Relaxed structures: NpN

One point defect at a time was put into NpN: N vacancy; Np vacancy. The perfect cell has 32 atoms. In each cell the atoms and the lattice relaxed.

NpN (Fm-3m), spin-polarized, relaxed in PBEsol+D4:
{"group": "Fm-3m", "cell": {"a": 4.758}, "sites": [["N", "4b", 0, 0, 0.5], ["Np", "4a", 0, 0, 0]]}

A neutral N vacancy in NpN (Fm-3m), 32-atom cell, spin-polarized, relaxed in PBEsol:
{"group": "Im-3m", "cell": {"a": 9.549}, "sites": [["N", "6b", 0, 0, 0.5], ["N", "24h", 0, 0.2507, 0.2507], ["Np", "8c", 0.25, 0.25, 0.25], ["Np", "12d", 0, 0.25, 0.5], ["Np", "12e", 0, 0, 0.2455]]}

A neutral N vacancy in NpN (Fm-3m), 32-atom cell, spin-polarized, relaxed in PBEsol+D4:
{"group": "Im-3m", "cell": {"a": 9.471}, "sites": [["N", "6b", 0, 0, 0.5], ["N", "24h", 0, 0.2506, 0.2506], ["Np", "8c", 0.25, 0.25, 0.25], ["Np", "12d", 0, 0.25, 0.5], ["Np", "12e", 0, 0, 0.2441]]}

A neutral Np vacancy in NpN (Fm-3m), 32-atom cell, spin-polarized, relaxed in PBEsol:
{"group": "Im-3m", "cell": {"a": 9.587}, "sites": [["N", "8c", 0.25, 0.25, 0.25], ["N", "12d", 0, 0.25, 0.5], ["N", "12e", 0, 0, 0.2672], ["Np", "6b", 0, 0, 0.5], ["Np", "24h", 0, 0.2477, 0.2477]]}

A neutral Np vacancy in NpN (Fm-3m), 32-atom cell, spin-polarized, relaxed in PBEsol+D4:
{"group": "Im-3m", "cell": {"a": 9.499}, "sites": [["N", "8c", 0.25, 0.25, 0.25], ["N", "12d", 0, 0.25, 0.5], ["N", "12e", 0, 0, 0.2635], ["Np", "6b", 0, 0, 0.5], ["Np", "24h", 0, 0.2475, 0.2475]]}
